Relaxed structures: Cu2ZnSnS4

In strained Cu2ZnSnS4, one Zn atom in 4 was replaced by Al or Sb. All runs used one cell of 32 atoms, in which the atoms and the lattice normal to the strained plane relaxed.

Cu2ZnSnS4 (I-4), under -1.6% of biaxial strain in the (001) plane, relaxed in PBEsol (GPAW):
{"group": "I-4", "cell": {"a": 5.296, "c": 10.985}, "sites": [["Cu", "2a", 0, 0, 0], ["Cu", "2c", 0, 0.5, 0.25], ["S", "8g", 0.2325, 0.2405, 0.1296], ["Sn", "2b", 0, 0, 0.5], ["Zn", "2d", 0, 0.5, 0.75]]}

Al substituting for Zn in Cu2ZnSnS4 (I-4), under -1.6% of biaxial strain in the (001) plane, 1 in 4, relaxed in PBEsol (GPAW):
{"group": "I-4", "cell": {"a": 7.49, "c": 22.127}, "sites": [["Al", "2b", 0, 0, 0.5], ["Cu", "4e", 0, 0, 0.248], ["Cu", "4f", 0, 0.5, 0.0013], ["Cu", "8g", 0.2462, 0.7507, 0.3755], ["S", "8g", 0.0146, 0.2509, 0.5585], ["S", "8g", 0.0171, 0.253, 0.0597], ["S", "8g", 0.0179, 0.7557, 0.3088], ["S", "8g", 0.0195, 0.7517, 0.8107], ["Sn", "8g", 0.2451, 0.7486, 0.1265], ["Zn", "2a", 0, 0, 0], ["Zn", "2c", 0, 0.5, 0.25], ["Zn", "2d", 0, 0.5, 0.75]]}

Sb substituting for Zn in Cu2ZnSnS4 (I-4), under -1.6% of biaxial strain in the (001) plane, 1 in 4, relaxed in PBEsol (GPAW):
32
Lattice="5.2963 5.2963 0.0502 -5.2963 5.2963 -0.1033 0.1685 5.238 11.2069" pbc="T T T"
Sn -2.582 7.932 -0.078
Cu 5.21 5.308 0.107
S -1.75 4.246 1.045
S -4.08 6.575 1.372
S 1.208 6.399 1.473
S -1.253 9.301 1.464
Sb 0.139 3.338 2.61
Cu -2.778 5.3 2.8
Zn 0.027 7.89 2.826
Cu 2.742 5.39 2.864
S 4.097 6.846 4.025
S -1.318 6.495 4.123
S 1.41 9.142 4.183
S 1.907 4.038 4.541
Cu 2.768 7.91 5.55
Sn -0.073 10.554 5.605
Sn 0.177 5.306 5.703
Cu -2.402 7.729 5.705
S 4.028 9.114 7.032
S 1.579 6.711 7.116
S 1.48 11.863 7.063
S -1.22 8.984 7.192
Zn -2.545 10.472 8.345
Cu 0.083 13.182 8.259
Zn 2.771 10.496 8.404
Cu 0.19 7.848 8.518
S -4.091 9.284 9.613
S -1.087 11.796 9.627
S -1.127 6.462 9.756
S 1.417 9.226 9.824
Cu 0.1 10.53 11.118
Sn 2.536 13.077 11.054
